Computed properties of Sc4Te5S (P-1)

This crystal was derived from Sc2S3 (C2/c) by replacing 83.3% of the S by Te in an ordered pattern.

Structure relaxed by r2SCAN in a DFT program. Relaxed separately: the hybrid HSE06, PBEsol and the machine-learned potential PET-OMAD-S.

Computing times, on virtual CPUs of a shared AMD EPYC server
Method | k-points | One run
r2SCAN | 6×6×5 | 92 s on 2 CPUs
PBEsol | 6×6×5 | 93 s on 1 CPU
HSE06 | 3×3×3 | 71 s on 2 CPUs
PET-OMAD-S | n/a | under 1 s on 1 CPU
One run is the wall time to compute the 10-atom cell from scratch, at fixed geometry with those k-points, plus any analysis of its bands, orbitals and charges, which differs between methods. Semilocal runs correct the energies, forces and stresses of HSE06 for a coarse k-mesh, and a single run's time leaves them out.

Spin-orbit coupling is left out of the properties listed below, though the crystal holds Te. The formation energy's elemental references include the S8 molecule. The HSE06 k-mesh is coarse, which can put its gap about 0.05 eV off. The density of states is a broadened average over interpolated bands, and can be 20% or more from the value at the Fermi level itself.

The crystal is triclinic (P-1). Its primitive cell in POSCAR format:
Sc4Te5S
1.0
3.5752 -6.1521 0.1074
3.4671 6.0881 -0.0327
-2.2781 -0.0552 6.5607
Te S Sc
5 1 4
Direct
0 0.5 0.5
0.832 0.6672 0.9996
0.168 0.3328 0.0004
0.3369 0.1724 0.5081
0.6631 0.8276 0.4919
0.5 0 0
0.7364 0.2338 0.7597
0.2636 0.7662 0.2403
0.4161 0.6169 0.7651
0.5839 0.3831 0.2349

Band gap (eV): r2SCAN gives 0.14, HSE06 gives 0.45, PBEsol gives 0.00
Formation energy (eV/atom): r2SCAN gives −1.516, HSE06 gives −1.511, PBEsol gives −1.302, PET-OMAD-S gives −1.307
Volume per atom (Å³): r2SCAN gives 28.37, HSE06 gives 28.15, PBEsol gives 26.79, PET-OMAD-S gives 26.74
Bulk modulus (GPa): PET-OMAD-S gives 45
Density of states within 0.4 eV of E_F (states/eV per atom): PBEsol gives 0.19

At 0 K, r2SCAN finds no imaginary vibration at the zone centre. Its r2SCAN energy of mixing from Sc2S3 and Sc2Te3 in the C2/c structure is +35 meV/atom.